Relaxed structures: Mg3Zn5O8

Biaxial strain was applied to Mg3Zn5O8 in the (100) plane. Positive strain is tensile. Indices refer to the conventional cell of the ordered crystal (Cm). On the hexagonal axes of the simpler crystal in which Mg and Zn aren't told apart, (100) is of the type {0001}. The atoms and the rest of the lattice relaxed, so that the only stress is the imposed one.

Mg3Zn5O8 (Cm), -0.75% biaxial strain in the (100) plane, relaxed in PBEsol (VASP):
{"group": "Cm", "cell": {"a": 11.815, "b": 3.237, "c": 11.182, "beta": 118.22}, "sites": [["Mg", "2a", 0.4969, 0.5, 0.8339], ["Mg", "2a", 0.4974, 0, 0.5825], ["Mg", "2a", 0.5, 0.5, 0.3324], ["O", "2a", 0.1867, 0, 0.9274], ["O", "2a", 0.188, 0.5, 0.6776], ["O", "2a", 0.1903, 0, 0.4282], ["O", "2a", 0.1916, 0.5, 0.1788], ["O", "2a", 0.4389, 0, 0.8861], ["O", "2a", 0.441, 0.5, 0.1365], ["O", "2a", 0.4415, 0.5, 0.6385], ["O", "2a", 0.443, 0, 0.3875], ["Zn", "2a", 0.0007, 0.5, 0.0825], ["Zn", "2a", 0.2492, 0, 0.7923], ["Zn", "2a", 0.2513, 0.5, 0.0403], ["Zn", "2a", 0.2518, 0.5, 0.543], ["Zn", "2a", 0.2531, 0, 0.2931]]}

Mg3Zn5O8 (Cm), -1.5% biaxial strain in the (100) plane, relaxed in PBEsol (VASP):
{"group": "Cm", "cell": {"a": 11.865, "b": 3.212, "c": 11.097, "beta": 117.86}, "sites": [["Mg", "2a", 0.0009, 0, 0.3327], ["Mg", "2a", 0.4979, 0.5, 0.8345], ["Mg", "2a", 0.4982, 0, 0.5829], ["O", "2a", 0.1858, 0, 0.9269], ["O", "2a", 0.1869, 0.5, 0.6771], ["O", "2a", 0.1893, 0, 0.4278], ["O", "2a", 0.1905, 0.5, 0.1783], ["O", "2a", 0.438, 0, 0.8856], ["O", "2a", 0.4398, 0.5, 0.136], ["O", "2a", 0.4407, 0.5, 0.6381], ["O", "2a", 0.4422, 0, 0.387], ["Zn", "2a", 0.0016, 0.5, 0.083], ["Zn", "2a", 0.2503, 0, 0.7927], ["Zn", "2a", 0.2521, 0.5, 0.0408], ["Zn", "2a", 0.2528, 0.5, 0.5436], ["Zn", "2a", 0.2542, 0, 0.2937]]}

Mg3Zn5O8 (Cm), -2.25% biaxial strain in the (100) plane, relaxed in PBEsol (VASP):
{"group": "Cm", "cell": {"a": 11.914, "b": 3.188, "c": 11.013, "beta": 117.51}, "sites": [["Mg", "2a", 0.0018, 0, 0.333], ["Mg", "2a", 0.4987, 0.5, 0.835], ["Mg", "2a", 0.4991, 0, 0.5833], ["O", "2a", 0.1849, 0, 0.9264], ["O", "2a", 0.1859, 0.5, 0.6765], ["O", "2a", 0.1884, 0, 0.4273], ["O", "2a", 0.1894, 0.5, 0.1779], ["O", "2a", 0.437, 0, 0.8851], ["O", "2a", 0.4388, 0.5, 0.1355], ["O", "2a", 0.44, 0.5, 0.6378], ["O", "2a", 0.4414, 0, 0.3865], ["Zn", "2a", 0.0025, 0.5, 0.0836], ["Zn", "2a", 0.2512, 0, 0.7931], ["Zn", "2a", 0.2529, 0.5, 0.0412], ["Zn", "2a", 0.2539, 0.5, 0.5442], ["Zn", "2a", 0.2554, 0, 0.2943]]}

Mg3Zn5O8 (Cm), -2.25% biaxial strain in the (100) plane, other dimensions held, relaxed in PBEsol (VASP):
{"group": "Cm", "cell": {"a": 11.701, "b": 3.188, "c": 11.013, "beta": 118.05}, "sites": [["Mg", "2a", 0.0007, 0, 0.3326], ["Mg", "2a", 0.4969, 0.5, 0.834], ["Mg", "2a", 0.4977, 0, 0.5827], ["O", "2a", 0.1855, 0, 0.927], ["O", "2a", 0.187, 0.5, 0.6771], ["O", "2a", 0.1898, 0, 0.4279], ["O", "2a", 0.1914, 0.5, 0.1787], ["O", "2a", 0.438, 0, 0.8857], ["O", "2a", 0.4406, 0.5, 0.1364], ["O", "2a", 0.4413, 0.5, 0.6384], ["O", "2a", 0.4433, 0, 0.3875], ["Zn", "2a", 0.0016, 0.5, 0.083], ["Zn", "2a", 0.2492, 0, 0.7923], ["Zn", "2a", 0.2517, 0.5, 0.0404], ["Zn", "2a", 0.2522, 0.5, 0.5434], ["Zn", "2a", 0.2542, 0, 0.2936]]}
